Trigonal Y4Cr6Pt7 from first principles

The starting structure is that of Dy4Ir7Ge6 (Im-3m), with Ge replaced by Cr, Dy replaced by Y, and Ir replaced by Pt.

VASP relaxed the atoms and the lattice in PBE, with PBE PAW potentials (Cr_pv, Y_sv, Pt), a 520 eV cutoff, Gaussian smearing of 0.1 eV and 5×5×5 k-points along the computed cell's own vectors. The spins are collinear and spin–orbit coupling is left out, so no moment has an orbital part. An atom's moment is the part within a sphere round it, so the atoms' moments needn't add up to the cell's. In a test, such moments on V to Ni lay typically 0.2 to 0.4 μB from measured ordered moments. In a test, a search of spin orders like the one below ended with antiparallel spins for three in four known antiferromagnets, and with parallel ones for seven in eight ferromagnets.

Computing times, on virtual CPUs of a shared Intel Xeon server
Method | k-points | Work | Runs | Total CPU time
PBE (VASP) | 5×5×5 | 1 cell of 17 atoms, relaxed | 8 | 3 h
A total includes any relaxation, mostly from another method's geometry, and further runs for band edges, spin states, other properties or references, whose cells and meshes can differ.

A machine-learned potential finds that the relaxed structure, once disturbed, distorts and gains about 12 meV per atom or more. The relaxed crystal lies within 0.1 Å of the higher symmetry Im-3m. In a test of crystals so near a higher symmetry, about one in twenty had stopped over 1 meV per atom short of its minimum. The PBE formation energy is against the pure elements, each relaxed by the same method, and has no fitted corrections. In a test on known compounds, such values lay typically 0.05 eV per atom from measured enthalpies, and over 0.18 in one case of ten. It doesn't show whether the crystal is stable against other compounds.

Property | Method and value
Net spin moment of the 17-atom cell | PBE gives 0.00 μB
Formation energy | PBE gives −0.442 eV/atom
Volume | PBE gives 18.14 Å³ per atom

In PBE the state given has antiparallel spins that cancel, and no gap or one of under 0.1 eV. Its spins started with sizes of 3 μB on Cr. The crystal was first relaxed from a start with parallel spins, and two other patterns of signs were then tried at that geometry. The lower lay 50 meV per atom of Cr below the first state, so it was relaxed in its turn and is the one given. The first had parallel spins, with a net moment of 19.89 μB for this cell. An order that wasn't tried may lie lower. The relaxation kept the symmetry of the atoms and their starting spins. Any distortions of under 0.02 Å were then averaged out. The crystal started in the space group Im-3m and ended in R-3m. That change may belong to this one state at 0 K, and need not be seen in a sample.

The crystal is trigonal (R-3m). Its 17-atom cell in extended XYZ format, in Å:
17
Lattice="-4.256 4.2405 4.256 4.2405 -4.256 4.256 4.2716 4.2716 -4.2716" pbc="T T T"
Cr 4.257 4.257 1.611
Cr 0.001 2.63 -0.001
Cr 2.63 0.001 -0.001
Cr -0.001 -0.001 2.63
Cr 0.015 5.882 -0.015
Cr 5.882 0.015 -0.015
Y 2.136 2.136 -2.136
Y 2.12 -2.128 2.128
Y -2.128 2.12 2.128
Y 2.128 2.128 2.12
Pt -0.008 4.264 2.12
Pt 0.008 2.12 4.264
Pt 2.136 4.248 -0.024
Pt 4.248 2.136 -0.024
Pt 4.264 -0.008 2.12
Pt 2.12 0.008 4.264
Pt 0 0 0

Spin moments in μB, in the same order of atoms:
PBE: 3.16 3.16 3.16 −3.16 −3.16 −3.16 0.00 0.00 0.00 0.00 0.00 0.00 0.00 0.00 0.00 0.00 0.00